Relaxed structures from a DFT study of Rh on C's site in SiC (F-43m)

They can include metastable forms and reference structures, such as a clean host or a free molecule. Learned potentials proposed many of the starting structures, and made any amorphous part.

A periodic cell (C35RhSi36, charge +1), relaxed in HSE06:
72
Lattice="0 -4.3567 8.7134 8.7134 0 4.3567 -4.3567 8.7134 0" pbc="T T T"
Rh 1.092 1.086 1.092
C -1.13 3.31 1.084
Si -2.212 4.387 2.188
Si 0.028 6.495 2.181
Si 2.348 -0.169 2.346
Si -0.165 2.343 2.341
C 1.083 -1.131 3.312
C -1.124 1.087 3.31
C 3.315 1.093 3.306
C 1.097 3.305 3.302
C -1.09 5.441 3.278
C 3.265 5.436 3.263
C 1.092 7.609 3.266
Si 0.001 0.003 4.37
Si 4.395 -0.007 4.383
Si 2.184 2.185 4.361
Si 6.525 2.181 4.358
Si -0.006 4.372 4.388
Si 4.355 4.356 4.355
Si -2.174 6.505 4.394
Si 2.16 6.497 4.351
C 3.28 -1.092 5.448
C 1.09 1.104 5.429
C 3.274 3.269 5.446
C 1.099 5.44 5.446
C 5.43 5.459 5.446
C 5.463 1.093 5.46
C -1.093 3.266 5.451
C -3.273 5.428 5.463
C 3.226 7.587 5.453
Si -0.004 -2.181 6.524
Si 2.188 0.032 6.502
Si 6.535 0.005 6.54
Si -0.001 2.179 6.534
Si 4.362 2.186 6.535
Si -2.183 4.349 6.536
Si 2.185 4.351 6.538
Si 0.037 6.54 6.516
Si 4.349 6.529 6.539
C 1.084 -1.051 7.578
C 5.452 -1.088 7.622
C -1.089 1.087 7.621
C 3.275 1.091 7.615
C -3.267 3.222 7.589
C 1.09 3.26 7.62
C 5.441 3.273 7.631
C -1.053 5.437 7.583
C 3.265 5.443 7.628
Si 2.343 -2.016 8.544
Si 6.536 -2.178 8.71
Si 0.002 0.009 8.709
Si 4.385 0.021 8.701
Si -2.182 2.164 8.714
Si 2.179 2.171 8.704
Si 6.509 2.19 8.745
Si 0.008 4.351 8.705
Si 4.348 4.354 8.718
C 5.433 -3.27 9.786
C 3.311 -1.059 9.803
C 7.621 -1.09 9.801
C 1.104 1.068 9.797
C 5.444 1.087 9.809
C -1.049 3.221 9.795
C 3.259 3.256 9.798
Si 4.373 -2.18 10.887
Si 2.185 -0.004 10.886
Si 6.537 -0.002 10.894
Si 4.345 2.145 10.866
Si 2.147 4.345 10.858
C 7.579 -3.265 11.941
C 5.446 -1.088 11.982
Si 4.188 4.188 12.904

A periodic cell (C35RhSi36, atomic moments summing to 0.4 μB), relaxed in HSE06:
72
Lattice="0 -4.3567 8.7134 8.7134 0 4.3567 -4.3567 8.7134 0" pbc="T T T"
C -1.13 3.292 1.098
Si -2.203 4.372 2.191
Si 2.169 4.351 2.191
Si 0.009 6.507 2.189
Si 2.233 -0.088 2.269
Si -0.091 2.236 2.268
C 1.073 -1.121 3.305
C -1.123 1.085 3.306
C 3.291 1.084 3.303
C 1.083 3.29 3.3
C -1.097 5.439 3.281
C 3.262 5.437 3.269
C 1.088 7.609 3.27
Si 4.265 8.627 4.303
Si -0.011 -0.002 4.369
Si 4.376 -0.006 4.369
Si -2.189 2.188 4.378
Si 2.178 2.188 4.356
Si 6.526 2.179 4.364
Si -0.01 4.361 4.379
Si 4.351 4.355 4.36
Si -2.184 6.516 4.377
Si 2.172 6.514 4.354
C 3.269 -1.093 5.434
C 1.079 1.109 5.43
C 3.268 3.267 5.449
C 1.104 5.439 5.439
C 5.452 1.086 5.462
C -1.097 3.267 5.454
C -3.277 5.432 5.464
C 5.428 5.453 5.454
C 3.235 7.594 5.455
Si -0.019 -2.193 6.536
Si 2.188 0.04 6.495
Si 6.539 0 6.544
Si -0.009 2.181 6.541
Si 4.36 2.189 6.538
Si -2.198 4.338 6.542
Si 2.179 4.349 6.542
Si 0.039 6.543 6.505
Si 4.343 6.53 6.545
C 5.462 -1.094 7.627
C 1.044 -1.045 7.577
C -1.095 1.087 7.63
C 3.269 1.103 7.622
C -3.283 3.229 7.609
C 1.086 3.259 7.628
C 5.44 3.269 7.636
C -1.047 5.398 7.577
C 3.26 5.436 7.634
Si 2.61 -1.75 8.282
Si 6.533 -2.183 8.718
Si -0.014 0.003 8.727
Si 4.393 0.03 8.702
Si -2.188 2.17 8.719
Si 2.174 2.176 8.713
Si -0.004 4.338 8.722
Si 4.345 4.348 8.723
Rh 1.33 -3.021 9.558
C 5.429 -3.275 9.796
C 3.315 -1.051 9.847
C 7.613 -1.096 9.809
C 1.094 1.071 9.805
C 5.45 1.098 9.815
C -1.071 3.225 9.812
C 3.257 3.256 9.807
Si 4.362 -2.192 10.905
Si 6.531 -0.004 10.902
Si 4.345 2.157 10.884
Si 2.154 4.344 10.88
C 7.581 -3.275 11.962
C 5.442 -1.092 11.988

A periodic cell (C35RhSi36, charge -1), relaxed in HSE06:
72
Lattice="0 -4.3567 8.7134 8.7134 0 4.3567 -4.3567 8.7134 0" pbc="T T T"
C -1.138 3.285 1.106
Si 2.209 -0.064 2.249
Si 2.164 4.34 2.202
Si -2.205 4.365 2.196
Si 0.003 6.504 2.195
Si -0.072 2.219 2.254
C 1.067 -1.116 3.298
C -1.118 1.085 3.306
C 3.283 1.078 3.309
C 1.074 3.285 3.311
C -1.103 5.432 3.285
C 3.256 5.436 3.275
C 1.086 7.604 3.272
Si 4.287 8.65 4.323
Si -0.014 -0.007 4.376
Si 4.366 -0.014 4.367
Si 2.172 2.18 4.365
Si 6.521 2.173 4.37
Si -0.016 4.358 4.389
Si 4.345 4.352 4.36
Si -2.188 6.52 4.372
Si 2.168 6.516 4.362
C 3.263 -1.096 5.414
C 1.079 1.096 5.443
C 3.264 3.267 5.449
C 5.446 1.08 5.468
C -1.103 3.258 5.455
C -3.28 5.43 5.467
C 1.094 5.445 5.45
C 5.424 5.448 5.458
C 3.242 7.599 5.451
Si -0.026 -2.196 6.547
Si 4.367 -2.156 6.534
Si 2.202 0.011 6.524
Si -0.013 2.175 6.547
Si 4.353 2.191 6.544
Si 2.169 4.347 6.546
Si 4.336 6.529 6.548
Si 6.545 -0.006 6.551
Si -2.2 4.327 6.551
C 1.015 -1.062 7.594
C 5.486 -1.099 7.629
C -1.103 1.084 7.634
C 3.266 1.123 7.625
C -3.295 3.223 7.613
C 1.08 3.254 7.634
C 5.44 3.265 7.64
C -1.058 5.369 7.587
C 3.258 5.429 7.638
Si 2.673 -1.686 8.219
Si 6.533 -2.185 8.719
Si -0.023 -0.007 8.73
Si 4.365 -0.001 8.684
Si -2.193 2.169 8.721
Si 2.173 2.177 8.715
Si 6.521 2.178 8.734
Si -0.017 4.328 8.725
Si 4.343 4.341 8.727
Rh 1.374 -2.967 9.513
C 5.422 -3.28 9.8
C 7.609 -1.103 9.815
C 1.09 1.065 9.809
C 5.438 1.087 9.812
C -1.079 3.219 9.823
C 3.252 3.254 9.813
C 3.3 -1.067 9.877
Si 4.351 -2.195 10.914
Si 6.523 -0.009 10.902
Si 4.341 2.152 10.886
Si 2.151 4.339 10.887
C 7.574 -3.283 11.968
C 5.44 -1.097 11.995

A periodic cell (C35RhSi36, charge +1), relaxed in DD-RSH-CAM:
72
Lattice="0 -4.3567 8.7134 8.7134 0 4.3567 -4.3567 8.7134 0" pbc="T T T"
Rh 1.089 1.084 1.09
C -1.13 3.31 1.084
Si -2.211 4.387 2.188
Si 0.028 6.495 2.181
Si 2.35 -0.172 2.349
Si -0.165 2.344 2.342
C 1.082 -1.13 3.312
C -1.125 1.088 3.31
C 3.314 1.093 3.306
C 1.099 3.305 3.303
C -1.09 5.441 3.278
C 3.266 5.435 3.263
C 1.092 7.609 3.265
Si 0.001 0.004 4.37
Si 4.395 -0.007 4.383
Si 2.184 2.185 4.362
Si 6.525 2.181 4.358
Si -0.006 4.372 4.388
Si 4.356 4.355 4.355
Si -2.173 6.506 4.394
Si 2.159 6.497 4.35
C 3.279 -1.091 5.447
C 1.089 1.104 5.431
C 3.274 3.268 5.446
C 1.1 5.439 5.447
C 5.431 5.458 5.446
C 5.462 1.093 5.46
C -1.093 3.266 5.452
C -3.273 5.429 5.462
C 3.226 7.585 5.452
Si -0.004 -2.18 6.524
Si 2.189 0.031 6.503
Si 6.535 0.005 6.54
Si -0.001 2.18 6.535
Si 4.362 2.186 6.536
Si -2.184 4.35 6.536
Si 2.186 4.351 6.538
Si 0.036 6.541 6.515
Si 4.35 6.528 6.538
C 1.084 -1.051 7.578
C 5.452 -1.089 7.621
C -1.09 1.087 7.621
C 3.275 1.091 7.616
C -3.267 3.221 7.589
C 1.091 3.261 7.62
C 5.44 3.273 7.631
C -1.052 5.437 7.583
C 3.265 5.443 7.628
Si 2.342 -2.017 8.544
Si 6.537 -2.178 8.71
Si 0.001 0.009 8.71
Si 4.385 0.021 8.7
Si -2.182 2.164 8.714
Si 2.179 2.171 8.704
Si 6.509 2.191 8.745
Si 0.008 4.351 8.705
Si 4.348 4.354 8.718
C 5.434 -3.27 9.786
C 3.311 -1.058 9.804
C 7.621 -1.09 9.802
C 1.104 1.068 9.796
C 5.444 1.087 9.808
C -1.049 3.22 9.794
C 3.259 3.257 9.798
Si 4.372 -2.18 10.887
Si 2.184 -0.002 10.886
Si 6.537 -0.002 10.895
Si 4.345 2.145 10.865
Si 2.148 4.345 10.859
C 7.579 -3.264 11.94
C 5.446 -1.088 11.981
Si 4.186 4.188 12.903

A periodic cell (C35RhSi36, atomic moments summing to 0.4 μB), relaxed in DD-RSH-CAM:
72
Lattice="0 -4.3567 8.7134 8.7134 0 4.3567 -4.3567 8.7134 0" pbc="T T T"
C -1.129 3.292 1.098
Si -2.203 4.372 2.191
Si 2.17 4.352 2.19
Si 0.009 6.508 2.188
Si 2.234 -0.09 2.271
Si -0.092 2.236 2.269
C 1.073 -1.122 3.305
C -1.124 1.085 3.307
C 3.291 1.084 3.302
C 1.084 3.29 3.298
C -1.097 5.439 3.281
C 3.263 5.437 3.268
C 1.088 7.609 3.269
Si 4.263 8.625 4.303
Si -0.01 -0.002 4.369
Si 4.376 -0.006 4.368
Si -2.189 2.189 4.378
Si 2.179 2.188 4.356
Si 6.526 2.179 4.364
Si -0.01 4.361 4.378
Si 4.351 4.355 4.359
Si -2.183 6.516 4.378
Si 2.172 6.514 4.353
C 3.269 -1.092 5.434
C 1.08 1.109 5.43
C 3.268 3.267 5.448
C 1.104 5.44 5.438
C 5.452 1.086 5.461
C -1.096 3.267 5.453
C -3.277 5.432 5.465
C 5.428 5.452 5.453
C 3.234 7.593 5.455
Si -0.018 -2.191 6.536
Si 2.189 0.04 6.496
Si 6.539 0 6.544
Si -0.009 2.181 6.541
Si 4.36 2.189 6.538
Si -2.196 4.338 6.542
Si 2.179 4.349 6.541
Si 0.039 6.544 6.505
Si 4.343 6.53 6.545
C 5.462 -1.094 7.627
C 1.044 -1.044 7.576
C -1.095 1.088 7.629
C 3.27 1.104 7.622
C -3.283 3.23 7.61
C 1.086 3.259 7.627
C 5.439 3.27 7.636
C -1.045 5.399 7.576
C 3.26 5.437 7.634
Si 2.599 -1.76 8.292
Si 6.534 -2.183 8.717
Si -0.014 0.004 8.726
Si 4.392 0.03 8.702
Si -2.188 2.17 8.719
Si 2.175 2.176 8.713
Si -0.003 4.338 8.721
Si 4.345 4.349 8.723
Rh 1.321 -3.031 9.568
C 5.429 -3.275 9.796
C 7.613 -1.095 9.809
C 3.316 -1.05 9.848
C 1.094 1.071 9.804
C 5.449 1.098 9.815
C -1.071 3.227 9.811
C 3.257 3.257 9.807
Si 4.363 -2.19 10.905
Si 6.532 -0.003 10.902
Si 4.346 2.158 10.884
Si 2.155 4.344 10.881
C 7.582 -3.274 11.962
C 5.442 -1.091 11.988

A periodic cell (C35RhSi36, charge -1), relaxed in DD-RSH-CAM:
72
Lattice="0 -4.3567 8.7134 8.7134 0 4.3567 -4.3567 8.7134 0" pbc="T T T"
C -1.137 3.285 1.105
Si 2.165 4.341 2.202
Si -2.204 4.364 2.196
Si 0.002 6.505 2.194
Si 2.21 -0.066 2.251
Si -0.073 2.218 2.255
C 1.067 -1.117 3.298
C -1.12 1.085 3.307
C 3.283 1.078 3.308
C 1.075 3.285 3.309
C -1.102 5.433 3.284
C 3.257 5.436 3.275
C 1.085 7.604 3.272
Si 4.286 8.649 4.324
Si -0.014 -0.006 4.376
Si 4.365 -0.014 4.367
Si 2.173 2.181 4.364
Si 6.522 2.174 4.369
Si -0.015 4.357 4.388
Si 4.345 4.352 4.36
Si -2.188 6.52 4.372
Si 2.169 6.516 4.361
C 3.263 -1.096 5.416
C 1.08 1.097 5.443
C 3.264 3.266 5.449
C 1.095 5.445 5.449
C 5.445 1.08 5.467
C -1.103 3.258 5.454
C -3.28 5.43 5.467
C 5.425 5.448 5.458
C 3.241 7.598 5.451
Si -0.026 -2.195 6.547
Si 4.368 -2.157 6.533
Si 2.202 0.012 6.524
Si -0.012 2.176 6.546
Si 4.353 2.192 6.545
Si 2.17 4.347 6.546
Si 4.337 6.529 6.548
Si 6.544 -0.006 6.551
Si -2.199 4.327 6.55
C 1.014 -1.061 7.593
C 5.484 -1.099 7.63
C -1.103 1.084 7.633
C 3.266 1.122 7.626
C -3.294 3.225 7.613
C 1.081 3.255 7.633
C 5.44 3.266 7.64
C -1.057 5.369 7.586
C 3.258 5.429 7.638
Si 2.664 -1.695 8.227
Si 6.533 -2.185 8.719
Si -0.023 -0.006 8.729
Si 4.365 -0.001 8.686
Si -2.192 2.17 8.72
Si 2.174 2.177 8.714
Si 6.522 2.179 8.734
Si -0.016 4.328 8.724
Si 4.343 4.341 8.727
Rh 1.364 -2.978 9.523
C 5.422 -3.28 9.8
C 7.609 -1.102 9.814
C 1.09 1.066 9.809
C 5.438 1.088 9.812
C -1.079 3.22 9.822
C 3.252 3.255 9.812
C 3.301 -1.066 9.878
Si 4.351 -2.194 10.914
Si 6.524 -0.008 10.902
Si 4.341 2.153 10.887
Si 2.151 4.339 10.887
C 7.575 -3.283 11.969
C 5.44 -1.097 11.994
